Relaxed structures: SrAl

One point defect at a time was put into SrAl: Al vacancy (4-fold site); Al vacancy (10-fold site); O interstitial. The perfect cell has 32 atoms. Its lattice was held, and the atoms relaxed.

SrAl (Cmcm), relaxed in r2SCAN+D3(BJ)-ATM:
{"group": "Cmcm", "cell": {"a": 9.986, "b": 8.051, "c": 5.853}, "sites": [["Al", "4a", 0, 0, 0], ["Al", "4c", 0, 0.2858, 0.75], ["Sr", "8g", 0.1764, 0.3484, 0.25]]}

A neutral Al vacancy (4-fold site) in SrAl (Cmcm), 32-atom cell, relaxed in r2SCAN:
{"group": "C2/m", "cell": {"a": 11.777, "b": 20.084, "c": 10.004, "beta": 126.06}, "sites": [["Al", "2b", 0, 0.5, 0], ["Al", "4f", 0.25, 0.25, 0.5], ["Al", "4h", 0, 0.2501, 0.5], ["Al", "4i", 0.2247, 0.5, 0.9903], ["Al", "4i", 0.2267, 0, 0.7096], ["Al", "4i", 0.2338, 0.5, 0.7291], ["Al", "8j", 0.0166, 0.2491, 0.7854], ["Sr", "8j", 0.0462, 0.0883, 0.3447], ["Sr", "8j", 0.0555, 0.4118, 0.355], ["Sr", "8j", 0.1989, 0.3394, 0.1507], ["Sr", "8j", 0.2059, 0.1635, 0.1531]]}

A neutral Al vacancy (4-fold site) in SrAl (Cmcm), 32-atom cell, relaxed in PBEsol:
{"group": "C2/m", "cell": {"a": 11.664, "b": 19.817, "c": 9.875, "beta": 126.2}, "sites": [["Al", "2b", 0, 0.5, 0], ["Al", "4f", 0.25, 0.25, 0.5], ["Al", "4h", 0, 0.2498, 0.5], ["Al", "4i", 0.2247, 0, 0.7056], ["Al", "4i", 0.2288, 0.5, 0.9924], ["Al", "4i", 0.2326, 0.5, 0.7245], ["Al", "8j", 0.0191, 0.2496, 0.7902], ["Sr", "8j", 0.046, 0.0888, 0.3443], ["Sr", "8j", 0.055, 0.4116, 0.3542], ["Sr", "8j", 0.199, 0.3394, 0.1506], ["Sr", "8j", 0.2057, 0.1634, 0.1532]]}

A neutral Al vacancy (4-fold site) in SrAl (Cmcm), 32-atom cell, relaxed in r2SCAN+D3(BJ)-ATM:
{"group": "C2/m", "cell": {"a": 11.707, "b": 19.971, "c": 9.954, "beta": 126.02}, "sites": [["Al", "2b", 0, 0.5, 0], ["Al", "4f", 0.25, 0.25, 0.5], ["Al", "4h", 0, 0.2501, 0.5], ["Al", "4i", 0.2259, 0.5, 0.9908], ["Al", "4i", 0.2266, 0, 0.7092], ["Al", "4i", 0.2339, 0.5, 0.7285], ["Al", "8j", 0.0169, 0.2491, 0.786], ["Sr", "8j", 0.0462, 0.0883, 0.3446], ["Sr", "8j", 0.0558, 0.4117, 0.3556], ["Sr", "8j", 0.1989, 0.3394, 0.1509], ["Sr", "8j", 0.2058, 0.1633, 0.1527]]}

A neutral Al vacancy (10-fold site) in SrAl (Cmcm), 32-atom cell, relaxed in r2SCAN:
{"group": "Fmm2", "cell": {"a": 11.777, "b": 20.084, "c": 16.175}, "sites": [["Al", "4a", 0, 0, 0.232], ["Al", "8b", 0.25, 0.25, 0.2671], ["Al", "8c", 0, 0.2497, 0.4826], ["Al", "8d", 0.1257, 0, 0.3751], ["Al", "8d", 0.126, 0, 0.8745], ["Al", "8d", 0.2474, 0, 0.5206], ["Al", "16e", 0.1238, 0.2446, 0.6258], ["Sr", "8c", 0, 0.0877, 0.0475], ["Sr", "8c", 0, 0.0891, 0.5467], ["Sr", "8c", 0, 0.1564, 0.8007], ["Sr", "8c", 0, 0.1642, 0.2993], ["Sr", "16e", 0.2445, 0.0887, 0.2014], ["Sr", "16e", 0.2498, 0.1611, 0.9503]]}

A neutral Al vacancy (10-fold site) in SrAl (Cmcm), 32-atom cell, relaxed in PBEsol:
{"group": "Fmm2", "cell": {"a": 11.664, "b": 19.817, "c": 15.937}, "sites": [["Al", "4a", 0, 0, 0.2293], ["Al", "8b", 0.25, 0.25, 0.2702], ["Al", "8c", 0, 0.2492, 0.4797], ["Al", "8d", 0.1248, 0, 0.375], ["Al", "8d", 0.125, 0, 0.8737], ["Al", "8d", 0.2481, 0, 0.5217], ["Al", "16e", 0.1243, 0.2468, 0.6255], ["Sr", "8c", 0, 0.0882, 0.0475], ["Sr", "8c", 0, 0.0891, 0.5481], ["Sr", "8c", 0, 0.1575, 0.8006], ["Sr", "8c", 0, 0.1636, 0.299], ["Sr", "16e", 0.2446, 0.089, 0.2015], ["Sr", "16e", 0.2497, 0.1613, 0.4505]]}

A neutral Al vacancy (10-fold site) in SrAl (Cmcm), 32-atom cell, relaxed in r2SCAN+D3(BJ)-ATM:
{"group": "Fmm2", "cell": {"a": 11.707, "b": 19.971, "c": 16.102}, "sites": [["Al", "4a", 0, 0, 0.2317], ["Al", "8b", 0.25, 0.25, 0.2676], ["Al", "8c", 0, 0.2497, 0.482], ["Al", "8d", 0.1255, 0, 0.8744], ["Al", "8d", 0.1256, 0, 0.3751], ["Al", "8d", 0.2475, 0, 0.5208], ["Al", "16e", 0.124, 0.2452, 0.6257], ["Sr", "8c", 0, 0.0879, 0.0476], ["Sr", "8c", 0, 0.0891, 0.5471], ["Sr", "8c", 0, 0.1565, 0.8007], ["Sr", "8c", 0, 0.1639, 0.2994], ["Sr", "16e", 0.2447, 0.0887, 0.2013], ["Sr", "16e", 0.2498, 0.1611, 0.9502]]}

A neutral O interstitial in SrAl (Cmcm), 32-atom cell, relaxed in r2SCAN:
33
Lattice="0 8.0877 5.8884 0 -8.0877 5.8884 10.0419 0 5.8884" pbc="T T T"
Sr 3.257 1.162 4.236
Al 0.017 -5.874 4.415
Sr 1.764 -2.907 4.426
Al 5 -1.786 4.368
Al 0.017 2.214 4.418
Al 0.034 -0.09 5.872
Al 5.05 3.973 5.93
O 3.453 -7.025 7.361
Sr 1.721 -5.386 7.361
Sr 3.227 -1.282 7.361
Sr 6.769 -1.313 7.361
Al 5.007 1.635 7.361
Sr 1.792 2.691 7.361
Sr 8.25 2.743 7.361
Al 0.007 5.723 7.361
Sr 3.202 6.788 7.361
Al 0.034 -0.09 8.85
Al 5.05 3.973 8.791
Al 5.077 -4.046 8.91
Al 9.85 -0.125 8.886
Sr 1.764 -2.907 10.295
Sr 8.254 -2.905 10.307
Sr 6.811 1.168 10.254
Sr 8.254 5.182 10.303
Sr 6.811 -6.919 10.355
Al 5 -1.786 10.353
Sr 3.257 1.162 10.485
Al 5.077 4.041 11.699
Al 9.85 7.963 11.724
Al 10.037 -2.371 13.249
Sr 6.83 -1.302 13.249
Al 5.083 1.821 13.249
Sr 8.267 2.734 13.249

A neutral O interstitial in SrAl (Cmcm), 32-atom cell, relaxed in PBEsol:
33
Lattice="0 7.9687 5.832 0 -7.9687 5.832 9.9086 0 5.832" pbc="T T T"
Sr 3.208 1.151 4.194
Al 4.946 -1.725 4.338
Al 0.009 -5.745 4.374
Sr 1.742 -2.858 4.384
Al 0.009 2.224 4.374
Al 0.02 -0.081 5.818
Al 4.98 3.911 5.86
O 3.375 -6.937 7.29
Sr 1.69 -5.296 7.29
Sr 3.184 -1.263 7.29
Sr 6.688 -1.299 7.29
Al 4.943 1.58 7.29
Sr 1.768 2.657 7.29
Sr 8.138 2.702 7.29
Al 0.006 5.58 7.29
Sr 3.162 6.666 7.29
Al 4.98 3.911 8.72
Al 4.997 -3.981 8.791
Al 0.02 -0.081 8.762
Al 9.75 -0.113 8.774
Sr 1.742 -2.858 10.196
Sr 8.148 -2.86 10.211
Al 4.946 -1.725 10.242
Sr 6.723 1.154 10.159
Sr 8.148 5.109 10.201
Sr 6.723 -6.815 10.253
Sr 3.208 1.151 10.386
Al 4.997 3.987 11.621
Al 9.75 7.856 11.638
Al 9.902 -2.371 13.122
Sr 6.74 -1.285 13.122
Al 5.036 1.728 13.122
Sr 8.155 2.689 13.122

A neutral O interstitial in SrAl (Cmcm), 32-atom cell, relaxed in r2SCAN+D3(BJ)-ATM:
33
Lattice="0 8.0512 5.8534 0 -8.0512 5.8534 9.9856 0 5.8534" pbc="T T T"
Sr 3.236 1.155 4.21
Al 4.974 -1.774 4.345
Al 0.015 -5.841 4.39
Sr 1.756 -2.895 4.4
Al 0.015 2.21 4.39
Al 0.032 -0.087 5.837
Al 5.019 3.955 5.891
O 3.43 -6.999 7.317
Sr 1.712 -5.352 7.317
Sr 3.208 -1.275 7.317
Sr 6.732 -1.307 7.317
Al 4.977 1.625 7.317
Sr 1.781 2.682 7.317
Sr 8.203 2.733 7.317
Al 0.006 5.686 7.317
Sr 3.183 6.749 7.317
Al 5.019 3.955 8.742
Al 5.045 -4.026 8.847
Al 0.032 -0.087 8.796
Al 9.806 -0.121 8.824
Sr 1.756 -2.895 10.233
Sr 8.208 -2.894 10.247
Sr 6.773 1.162 10.193
Sr 8.208 5.158 10.24
Sr 6.773 -6.889 10.294
Al 4.974 -1.774 10.288
Sr 3.236 1.155 10.424
Al 5.045 4.025 11.64
Al 9.806 7.93 11.663
Al 9.98 -2.365 13.17
Sr 6.792 -1.293 13.17
Al 5.061 1.802 13.17
Sr 8.22 2.723 13.17
